Computed properties of Zr3PO (R3)

This crystal was built from Zr3NO (R-3) by replacing N by P, then rearranging the P and O atoms into a pattern of space group R3.

The geometry is from r2SCAN (VASP, 520 eV cutoff) under symmetry constraints. Values from PBEsol (VASP) and the machine-learned potential SevenNet-l3i5 follow a separate relaxation.

Computing times, on virtual CPUs of a shared AMD EPYC server
Method | k-points | One run
r2SCAN (VASP) | 6×6×6 | 4 min on 16 CPUs
PBEsol (VASP) | 6×6×6 | 3.5 min on 8 CPUs
SevenNet-l3i5 | n/a | under 1 s on 1 CPU
One run is the wall time to compute the 20-atom cell from scratch, at fixed geometry with those k-points, plus any analysis of its bands, orbitals and charges, which differs between methods.

The formation energy's elemental references include orthorhombic P. The density of states is a broadened average over interpolated bands, and can be 20% or more from the value at the Fermi level itself. In r2SCAN another ordering, of space group R-3, lies 35 meV/atom lower.

Property | Method and value
Formation energy (eV/atom) | r2SCAN gives −1.623, PBEsol gives −1.564, SevenNet-l3i5 gives −1.496
Volume per atom (Å³) | r2SCAN gives 17.46, PBEsol gives 17.00, SevenNet-l3i5 gives 17.74
Density of states within 0.4 eV of E_F (states/eV per atom) | r2SCAN gives 0.49, PBEsol gives 0.52

It has no band gap in r2SCAN, and the states at the Fermi level are mainly Zr d.

The crystal is trigonal (R3). Its primitive cell in POSCAR format:
Zr3PO
1.0
5.1663 0 2.9827
-5.1663 0 2.9827
1.7221 -11.3277 2.9827
P O Zr
4 4 12
Direct
0.155 0.5775 0.2675
0.1632 0.0816 0.7552
0.8321 0.916 0.2518
0.664 0.332 0.004
0.8466 0.4233 0.7302
0.3478 0.6739 0.9783
0.3336 0.1668 0.4996
0.6532 0.8266 0.5203
0.0982 0.6886 0.8656
0.0697 0.1907 0.398
0.9164 0.7809 0.6201
0.9527 0.3067 0.114
0.7248 0.0363 0.8656
0.723 0.5324 0.398
0.2444 0.4635 0.6201
0.24 0.9333 0.114
0.4458 0.4096 0.8656
0.4114 0.879 0.398
0.599 0.1355 0.6201
0.5793 0.646 0.114